Computed properties of Mo3CrC4 (Imm2)

The starting structure is that of MoC (P-6m2), with 1/4 of the Mo replaced by Cr in one ordered arrangement.

How was it computed?
VASP relaxed the cell in r2SCAN, with PBE PAW potentials (C, Cr, Mo_sv), a 520 eV cutoff, Gaussian smearing of 0.1 eV. A copy was also relaxed with PBEsol (GPAW) and the machine-learned potential MACE-MPA-0.

Computing times, on virtual CPUs of a shared Intel Xeon server
Method | k-points | One run
r2SCAN (VASP) | 13×13×13 | not given
r2SCAN (GPAW) | 13×13×13 | 24 min on 8 CPUs
PBEsol (GPAW) | 13×13×13 | 5.2 min on 8 CPUs
HLE17 (VASP) | 13×13×13 | not given
MACE-MPA-0 | n/a | under 1 s on 1 CPU
One run is the wall time to compute the 8-atom cell from scratch, at fixed geometry with those k-points, plus any analysis of its bands, orbitals and charges, which differs between methods.

The properties listed below are for a state with no moment on Cr. The formation energy's elemental references include diamond-cubic C. The density of states is a broadened average over interpolated bands, and can be 20% or more from the value at the Fermi level itself.

Where are the atoms?
The crystal is orthorhombic (Imm2). Its primitive cell in POSCAR format:
Mo3CrC4
1.0
-2.8784 0 0
0 0 -4.9679
1.4392 -5.5373 -2.4839
C Cr Mo
4 1 3
Direct
0.3769 0.2937 0.7538
0.88 0.7816 0.7601
0.6231 0.0474 0.2462
0.12 0.5417 0.2399
0.5 0.5008 0
0 0.0001 0
0.2521 0.7486 0.5042
0.7479 0.2528 0.4958

What does the calculation predict?
Property | Method and value
Formation energy (eV/atom) | r2SCAN gives −0.094, MACE-MPA-0 gives −0.030
Volume per atom (Å³) | r2SCAN gives 9.90, PBEsol gives 9.69, MACE-MPA-0 gives 9.89
Bulk modulus (GPa) | MACE-MPA-0 gives 339
Density of states at E_F (states/eV per atom) | r2SCAN gives 0.24, PBEsol gives 0.26

It has no band gap in r2SCAN, and the states at the Fermi level are mainly Mo d and Cr d.

What is known of its stability?
At 0 K, MACE-MPA-0 finds no imaginary vibration in a supercell of 32 atoms.